Crystal record: La8MnGa3 (P63mc)

The starting structure is that of Ce8CoGa3 (Cmc21), with Co replaced by Mn, and Ce replaced by La.

VASP relaxed the atoms and the lattice in PBE, with PBE PAW potentials (Mn_pv, Ga_d, La), a 520 eV cutoff, Gaussian smearing of 0.1 eV and 3×3×4 k-points along the computed cell's own vectors. The spins are collinear and spin–orbit coupling is left out, so no moment has an orbital part. An atom's moment is the part within a sphere round it, so the atoms' moments needn't add up to the cell's.

Computing times, on virtual CPUs of a shared server
Method | k-points | Work | Runs | Total CPU time
PBE (VASP) | 3×3×4 | 1 cell of 24 atoms, relaxed | 5 | 13 h
A total includes any relaxation, mostly from another method's geometry, and further runs for band edges, spin states, other properties or references, whose cells and meshes can differ.

The PBE formation energy is against the pure elements, each relaxed by the same method, and has no fitted corrections. In a test on known compounds, such values lay typically 0.05 eV per atom from measured enthalpies, and over 0.18 in one case of ten. It doesn't show whether the crystal is stable against other compounds.

Net spin moment of the 24-atom cell: PBE gives 0.00 μB
Formation energy: PBE gives −0.284 eV/atom
Volume: PBE gives 29.46 Å³ per atom

In PBE the state given has no atom with a moment of 0.1 μB or more, and no gap or one of under 0.1 eV. Its spins started with sizes of 4 μB on Mn. The crystal was first relaxed from a start with parallel spins, and one other pattern of signs was then tried at that geometry. That ended with much the same moments as the first. An order that wasn't tried may lie lower. The relaxation kept the symmetry of the atoms and their starting spins. Any distortions of under 0.02 Å were then averaged out. The crystal started in the space group Cmc21 and ended in P63mc.

The crystal is hexagonal (P63mc). Its 24-atom cell in POSCAR format:
La8MnGa3
1.0
5.3749 -9.3095 0
5.3749 9.3095 0
0 0 7.0659
Mn Ga La
2 6 16
Direct
0.3333 0.6667 0.5368
0.6667 0.3333 0.0368
0.1655 0.8345 0.0336
0.1655 0.331 0.0336
0.669 0.8345 0.0336
0.8345 0.1655 0.5336
0.8345 0.669 0.5336
0.331 0.1655 0.5336
0.1689 0.8311 0.4866
0.1689 0.3378 0.4866
0.6622 0.8311 0.4866
0.8311 0.1689 0.9866
0.8311 0.6622 0.9866
0.3378 0.1689 0.9866
0.3333 0.6667 0.203
0.6667 0.3333 0.703
0.4566 0.5434 0.7933
0.4566 0.9132 0.7933
0.0868 0.5434 0.7933
0.5434 0.4566 0.2933
0.5434 0.0868 0.2933
0.9132 0.4566 0.2933
0 0 0.7826
0 0 0.2826

Spin moments in μB, in the same order of atoms:
PBE: 0.00 0.00 0.00 0.00 0.00 0.00 0.00 0.00 0.00 0.00 0.00 0.00 0.00 0.00 0.00 0.00 0.00 0.00 0.00 0.00 0.00 0.00 0.00 0.00